Relaxed structures: MgCNi3

In MgCNi3, one C atom in 7 was replaced by B or N. All runs used one cell of 35 atoms, in which the atoms and the lattice relaxed.

MgCNi3 (R-3m), relaxed in PBE:
{"group": "R-3m", "cell": {"a": 5.4, "c": 6.615}, "sites": [["C", "3b", 0, 0, 0.5], ["Mg", "3a", 0, 0, 0], ["Ni", "9e", 0, 0.5, 0]]}

MgCNi3 (R-3m), relaxed in r2SCAN:
{"group": "R-3m", "cell": {"a": 5.349, "c": 6.554}, "sites": [["C", "3b", 0, 0, 0.5], ["Mg", "3a", 0, 0, 0], ["Ni", "9e", 0, 0.5, 0]]}

B substituting for C in MgCNi3 (R-3m), 1 in 7, relaxed in PBE:
{"group": "R-3", "cell": {"a": 14.312, "c": 6.632}, "sites": [["B", "3a", 0, 0, 0], ["C", "18f", 0.0487, 0.8088, 0.6635], ["Mg", "3b", 0, 0, 0.5], ["Mg", "18f", 0.0471, 0.8113, 0.1634], ["Ni", "9d", 0, 0.5, 0.5], ["Ni", "18f", 0.0231, 0.4036, 0.8389], ["Ni", "18f", 0.0243, 0.9031, 0.8279], ["Ni", "18f", 0.0718, 0.2162, 0.5003]]}

B substituting for C in MgCNi3 (R-3m), 1 in 7, relaxed in r2SCAN:
{"group": "R-3", "cell": {"a": 14.174, "c": 6.569}, "sites": [["B", "3a", 0, 0, 0], ["C", "18f", 0.0487, 0.8088, 0.6634], ["Mg", "3b", 0, 0, 0.5], ["Mg", "18f", 0.0469, 0.8113, 0.163], ["Ni", "9d", 0, 0.5, 0.5], ["Ni", "18f", 0.023, 0.4036, 0.8398], ["Ni", "18f", 0.0241, 0.903, 0.8281], ["Ni", "18f", 0.072, 0.2166, 0.5003]]}

N substituting for C in MgCNi3 (R-3m), 1 in 7, relaxed in PBE:
{"group": "R-3", "cell": {"a": 14.282, "c": 6.619}, "sites": [["C", "18f", 0.0468, 0.8099, 0.669], ["Mg", "3b", 0, 0, 0.5], ["Mg", "18f", 0.0471, 0.8079, 0.1685], ["N", "3a", 0, 0, 0], ["Ni", "9d", 0, 0.5, 0.5], ["Ni", "18f", 0.022, 0.9031, 0.8341], ["Ni", "18f", 0.024, 0.4058, 0.8301], ["Ni", "18f", 0.0722, 0.2145, 0.4992]]}

N substituting for C in MgCNi3 (R-3m), 1 in 7, relaxed in r2SCAN:
{"group": "R-3", "cell": {"a": 14.146, "c": 6.555}, "sites": [["C", "18f", 0.0466, 0.8101, 0.6692], ["Mg", "3b", 0, 0, 0.5], ["Mg", "18f", 0.0456, 0.8066, 0.1694], ["N", "3a", 0, 0, 0], ["Ni", "9d", 0, 0.5, 0.5], ["Ni", "18f", 0.0195, 0.9009, 0.8362], ["Ni", "18f", 0.0247, 0.4078, 0.829], ["Ni", "18f", 0.0734, 0.2168, 0.4983]]}
